Sr2SnSbP (Cm)

This crystal was modelled from Sr2ZnSb2 (Cmc21) by replacing Zn by Sn, then replacing 50% of the Sb by P in an ordered pattern.

The geometry is from HSE06 (VASP, 450 eV cutoff) under symmetry constraints. Values from r2SCAN (VASP) and the machine-learned potential PET-OMat-S follow a separate relaxation.

Computing times, on virtual CPUs of a shared Intel Xeon server
Method | k-points | One run
HSE06 (VASP) | 3×2×3 | not given
r2SCAN (VASP) | 5×3×5 | not given
LAK (VASP) | 5×3×5 | not given
TASK (GPAW) | 5×3×5 | 10 min on 6 CPUs
SOGGA11-X (VASP) | 3×2×3 | not given
PET-OMat-S | n/a | under 1 s on 1 CPU
One run is the wall time to compute the 10-atom cell from scratch, at fixed geometry with those k-points, plus any analysis of its bands, orbitals and charges, which differs between methods. Semilocal runs correct the energies, forces and stresses of HSE06 (VASP) for a coarse k-mesh, and a single run's time leaves them out.

Spin-orbit coupling is left out of the properties listed below, though the crystal holds Sb. The formation energy's elemental references include orthorhombic P. The HSE06 k-mesh is coarse, which can put its gap about 0.1 eV off.

The crystal is monoclinic (Cm). Its primitive cell in POSCAR format:
Sr2SnSbP
1.0
4.2355 0 0
0 0.055 6.9432
2.1178 -10.6218 -0.082
Sn Sr P Sb
2 4 2 2
Direct
0.3958 0.6434 0.2084
0.6212 0.2085 0.7577
0.0259 0.4742 0.9482
0.9595 0.9847 0.0811
0.1914 0.7829 0.6172
0.8048 0.2746 0.3904
0.1959 0.2461 0.6082
0.4176 0.2833 0.1647
0.8129 0.7647 0.3741
0.5749 0.8169 0.8501

At 0 K, PET-OMat-S finds it unstable, with imaginary vibration in a supercell of 80 atoms (down to 27i cm⁻¹). Its HSE06 energy of mixing from Sr2SnSb2 and Sr2SnP2 in the Cmc21 structure is +29 meV/atom.

Property | Method and value
Band gap (eV) | HSE06 gives 0.59, r2SCAN gives 0.34
Formation energy (eV/atom) | HSE06 gives −0.819, r2SCAN gives −0.899, PET-OMat-S gives −0.752
Volume per atom (Å³) | HSE06 gives 31.23, r2SCAN gives 31.37, PET-OMat-S gives 31.86
Bulk modulus (GPa) | PET-OMat-S gives 33

In HSE06 the gap is indirect. SOGGA11-X typically makes a semiconductor's gap 1.6 eV too wide. The hybrid SOGGA11-X in the program VASP disagrees on the band gap, giving 1.90 eV. PBEsol in the program VASP disagrees on the band gap, giving 0.07 eV.